Relaxed structures: NbCr2

In NbCr2, one Cr atom in 16 was replaced by V or Cu. All runs used one cell of 24 atoms, in which the atoms and the lattice relaxed.

NbCr2 (Fd-3m), relaxed in MS0 (VASP):
{"group": "Fd-3m", "origin": 2, "cell": {"a": 6.869}, "sites": [["Cr", "16c", 0, 0, 0], ["Nb", "8b", 0.125, 0.125, 0.625]]}

NbCr2 (Fd-3m), relaxed in HISS (our DFT code):
{"group": "Fd-3m", "origin": 2, "cell": {"a": 6.845}, "sites": [["Cr", "16c", 0, 0, 0], ["Nb", "8b", 0.125, 0.125, 0.625]]}

V substituting for Cr in NbCr2 (Fd-3m), 1 in 16, relaxed in r2SCAN (our DFT code):
{"group": "R-3m", "cell": {"a": 9.78, "c": 12.037}, "sites": [["Cr", "9e", 0, 0.5, 0], ["Cr", "18g", 0, 0.2496, 0.5], ["Cr", "18h", 0.0839, 0.1679, 0.1685], ["Nb", "6c", 0, 0, 0.3758], ["Nb", "18h", 0.0002, 0.5001, 0.3752], ["V", "3a", 0, 0, 0]]}

V substituting for Cr in NbCr2 (Fd-3m), 1 in 16, relaxed in PBEsol (VASP):
{"group": "R-3m", "cell": {"a": 9.714, "c": 11.94}, "sites": [["Cr", "9e", 0, 0.5, 0], ["Cr", "18g", 0, 0.2497, 0.5], ["Cr", "18h", 0.0839, 0.1678, 0.1684], ["Nb", "6c", 0, 0, 0.3757], ["Nb", "18h", 0.0003, 0.5002, 0.3752], ["V", "3a", 0, 0, 0]]}

V substituting for Cr in NbCr2 (Fd-3m), 1 in 16, relaxed in MS0 (VASP):
{"group": "R-3m", "cell": {"a": 9.702, "c": 12.014}, "sites": [["Cr", "9e", 0, 0.5, 0], ["Cr", "18g", 0, 0.2495, 0.5], ["Cr", "18h", 0.0843, 0.1686, 0.1693], ["Nb", "6c", 0, 0, 0.3762], ["Nb", "18h", 0.0001, 0.5, 0.3752], ["V", "3a", 0, 0, 0]]}

V substituting for Cr in NbCr2 (Fd-3m), 1 in 16, relaxed in HSE06 (our DFT code):
{"group": "R-3m", "cell": {"a": 9.702, "c": 12.0}, "sites": [["Cr", "9e", 0, 0.5, 0], ["Cr", "18g", 0, 0.2493, 0.5], ["Cr", "18h", 0.0842, 0.1685, 0.1686], ["Nb", "6c", 0, 0, 0.3758], ["Nb", "18h", 0, 0.5, 0.3753], ["V", "3a", 0, 0, 0]]}

V substituting for Cr in NbCr2 (Fd-3m), 1 in 16, relaxed in HISS (our DFT code):
{"group": "R-3m", "cell": {"a": 9.653, "c": 11.997}, "sites": [["Cr", "9e", 0, 0.5, 0], ["Cr", "18g", 0, 0.2491, 0.5], ["Cr", "18h", 0.0846, 0.1692, 0.1687], ["Nb", "6c", 0, 0, 0.3758], ["Nb", "18h", 0.0001, 0.5, 0.3754], ["V", "3a", 0, 0, 0]]}

Cu substituting for Cr in NbCr2 (Fd-3m), 1 in 16, relaxed in r2SCAN (our DFT code):
{"group": "R-3m", "cell": {"a": 9.685, "c": 12.188}, "sites": [["Cr", "9e", 0, 0.5, 0], ["Cr", "18g", 0, 0.2511, 0.5], ["Cr", "18h", 0.0839, 0.1677, 0.17], ["Cu", "3a", 0, 0, 0], ["Nb", "6c", 0, 0, 0.3769], ["Nb", "18h", 0.0003, 0.5001, 0.6246]]}

Cu substituting for Cr in NbCr2 (Fd-3m), 1 in 16, relaxed in PBEsol (VASP):
{"group": "R-3m", "cell": {"a": 9.615, "c": 12.106}, "sites": [["Cr", "9e", 0, 0.5, 0], ["Cr", "18g", 0, 0.2512, 0.5], ["Cr", "18h", 0.0838, 0.1677, 0.1698], ["Cu", "3a", 0, 0, 0], ["Nb", "6c", 0, 0, 0.3769], ["Nb", "18h", 0.0003, 0.5001, 0.6247]]}

Cu substituting for Cr in NbCr2 (Fd-3m), 1 in 16, relaxed in MS0 (VASP):
{"group": "R-3m", "cell": {"a": 9.581, "c": 12.214}, "sites": [["Cr", "9e", 0, 0.5, 0], ["Cr", "18g", 0, 0.2508, 0.5], ["Cr", "18h", 0.0844, 0.1688, 0.1697], ["Cu", "3a", 0, 0, 0], ["Nb", "6c", 0, 0, 0.3766], ["Nb", "18h", 0.0006, 0.5003, 0.6241]]}

Cu substituting for Cr in NbCr2 (Fd-3m), 1 in 16, relaxed in HSE06 (our DFT code):
{"group": "R-3m", "cell": {"a": 9.609, "c": 12.168}, "sites": [["Cr", "9e", 0, 0.5, 0], ["Cr", "18g", 0, 0.2508, 0.5], ["Cr", "18h", 0.0844, 0.1688, 0.1711], ["Cu", "3a", 0, 0, 0], ["Nb", "6c", 0, 0, 0.3771], ["Nb", "18h", 0, 0.5, 0.6243]]}

Cu substituting for Cr in NbCr2 (Fd-3m), 1 in 16, relaxed in HISS (our DFT code):
{"group": "R-3m", "cell": {"a": 9.547, "c": 12.22}, "sites": [["Cr", "9e", 0, 0.5, 0], ["Cr", "18g", 0, 0.2505, 0.5], ["Cr", "18h", 0.0859, 0.1718, 0.1714], ["Cu", "3a", 0, 0, 0], ["Nb", "6c", 0, 0, 0.3774], ["Nb", "18h", 0.0004, 0.5002, 0.3764]]}
